Relaxed structures: GeSe2

One point defect at a time was put into GeSe2: Ge vacancy; Ge-on-Se antisite; O interstitial. The perfect cell has 24 atoms. Its lattice was held, and the atoms relaxed.

GeSe2 (I-42d), relaxed in PBE (Quantum ESPRESSO):
{"group": "I-42d", "cell": {"a": 6.062, "c": 9.647}, "sites": [["Ge", "4a", 0, 0, 0], ["Se", "8d", 0.2343, 0.75, 0.125]]}

A neutral Ge vacancy in GeSe2 (I-42d), 24-atom cell, relaxed in PBE (Quantum ESPRESSO):
{"group": "I-4", "cell": {"a": 8.573, "c": 19.294}, "sites": [["Ge", "2a", 0, 0, 0], ["Ge", "2b", 0, 0, 0.5], ["Ge", "2c", 0, 0.5, 0.25], ["Ge", "8g", 0.221, 0.2677, 0.877], ["Se", "8g", 0.0124, 0.3593, 0.6771], ["Se", "8g", 0.0158, 0.7611, 0.9403], ["Se", "8g", 0.0275, 0.2331, 0.4324], ["Se", "8g", 0.0321, 0.7497, 0.1926]]}

A neutral Ge-on-Se antisite in GeSe2 (I-42d), 24-atom cell, relaxed in PBE (Quantum ESPRESSO):
24
Lattice="6.0618 -6.0618 0 -6.0618 -6.0618 0 0 6.0618 -9.6472" pbc="T T T"
Ge 0.071 -0.022 -9.619
Se -1.507 -4.254 -8.838
Se -1.283 1.704 -8.576
Se 1.419 -1.501 -8.306
Se -4.741 -0.981 -7.966
Ge -0.048 -3.146 -7.237
Ge -0.004 3.146 -7.132
Se -1.543 -1.555 -6.157
Se 1.551 1.67 -6.057
Se 4.304 -1.795 -5.981
Ge 0.737 -5.078 -5.626
Ge -2.979 -2.954 -4.899
Ge 2.786 -3.385 -4.848
Se -1.502 -4.439 -3.666
Se 1.659 -1.505 -3.684
Se 4.503 -4.52 -3.553
Se 1.704 -7.593 -3.54
Ge -2.938 -6.122 -2.482
Ge 3.187 -6.089 -2.362
Se -4.419 -4.641 -1.263
Se -1.45 -7.496 -1.209
Se 1.57 -4.7 -1.243
Se -1.398 -1.465 -1.131
Ge -0.022 -11.965 -0.029

A neutral O interstitial in GeSe2 (I-42d), 24-atom cell, relaxed in PBE (Quantum ESPRESSO):
25
Lattice="6.0618 -6.0618 0 -6.0618 -6.0618 0 0 6.0618 -9.6472" pbc="T T T"
Ge -0.012 5.966 -9.627
Se 1.47 -2.152 -8.721
Se -1.509 1.8 -8.525
Se -4.58 -1.54 -8.442
O 0.821 -0.469 -8.356
Se -1.481 -4.833 -8.292
Ge 0.029 -3.341 -7.183
Ge 0.024 3.086 -7.203
Se -1.383 -1.71 -6.1
Se 4.547 -1.607 -5.964
Se 1.54 1.613 -6.043
Se 1.537 -4.635 -5.829
Ge -2.966 -3.047 -4.855
Ge 3.066 -3.089 -4.797
Se 1.672 -7.6 -3.653
Se -1.589 -4.564 -3.601
Se 4.521 -4.558 -3.585
Se 1.66 -1.536 -3.601
Ge -2.989 -6.094 -2.384
Ge 3.057 -6.059 -2.429
Se 1.566 -4.514 -1.346
Se -1.376 -7.425 -1.177
Se -4.574 -4.692 -1.189
Se -1.548 -1.471 -1.221
Ge -0.073 -5.726 -0.081
